Relaxed structures: Sr2HfS4

In Sr2HfS4, every Sr atom was replaced by Ca, Ba or Pb. Each began in the structure of Sr2HfS4, and the atoms and the lattice relaxed within its symmetry.

Sr2HfS4 (Pbam), relaxed in r2SCAN (VASP):
{"group": "Pbam", "cell": {"a": 7.34, "b": 11.939, "c": 3.987}, "sites": [["Hf", "2b", 0, 0, 0.5], ["S", "4g", 0.2195, 0.0499, 0], ["S", "4h", 0.1223, 0.8047, 0.5], ["Sr", "4g", 0.0888, 0.3192, 0]]}

Sr2HfS4 (Pbam), relaxed in PBEsol (VASP):
{"group": "Pbam", "cell": {"a": 7.285, "b": 11.717, "c": 3.953}, "sites": [["Hf", "2b", 0, 0, 0.5], ["S", "4g", 0.2196, 0.0511, 0], ["S", "4h", 0.1228, 0.802, 0.5], ["Sr", "4g", 0.0908, 0.3192, 0]]}

Ca2HfS4 (Pbam), relaxed in PBEsol (VASP):
{"group": "Pbam", "cell": {"a": 6.95, "b": 11.497, "c": 3.83}, "sites": [["Ca", "4g", 0.0966, 0.3167, 0], ["Hf", "2b", 0, 0, 0.5], ["S", "4g", 0.235, 0.0474, 0], ["S", "4h", 0.1206, 0.7955, 0.5]]}

Ba2HfS4 (Pbam), unstable to distortion according to a learned potential, relaxed in r2SCAN (VASP):
{"group": "Pbam", "cell": {"a": 7.733, "b": 12.281, "c": 4.069}, "sites": [["Ba", "4g", 0.0843, 0.3221, 0], ["Hf", "2b", 0, 0, 0.5], ["S", "4g", 0.2055, 0.0521, 0], ["S", "4h", 0.1217, 0.8121, 0.5]]}

Ba2HfS4 (Pbam), unstable to distortion according to a learned potential, relaxed in PBEsol (VASP):
{"group": "Pbam", "cell": {"a": 7.66, "b": 12.01, "c": 4.03}, "sites": [["Ba", "4g", 0.086, 0.3225, 0], ["Hf", "2b", 0, 0, 0.5], ["S", "4g", 0.2055, 0.0535, 0], ["S", "4h", 0.123, 0.809, 0.5]]}

Pb2HfS4 (Pbam), relaxed in PBEsol (VASP):
{"group": "Pbam", "cell": {"a": 7.307, "b": 11.935, "c": 3.834}, "sites": [["Hf", "2b", 0, 0, 0.5], ["Pb", "4g", 0.1057, 0.3266, 0], ["S", "4g", 0.2207, 0.0489, 0], ["S", "4h", 0.1174, 0.8017, 0.5]]}

Ca2HfS4 (Pbam), held on the lattice of Sr2HfS4, relaxed in r2SCAN (VASP):
{"group": "Pbam", "cell": {"a": 7.339, "b": 11.941, "c": 3.988}, "sites": [["Ca", "4g", 0.1327, 0.3036, 0], ["Hf", "2b", 0, 0, 0.5], ["S", "4g", 0.2256, 0.037, 0], ["S", "4h", 0.0934, 0.7944, 0.5]]}

Ca2HfS4 (Pbam), held on the lattice of Sr2HfS4, relaxed in PBEsol (VASP):
{"group": "Pbam", "cell": {"a": 7.285, "b": 11.717, "c": 3.953}, "sites": [["Ca", "4g", 0.1348, 0.3027, 0], ["Hf", "2b", 0, 0, 0.5], ["S", "4g", 0.226, 0.038, 0], ["S", "4h", 0.0934, 0.7917, 0.5]]}
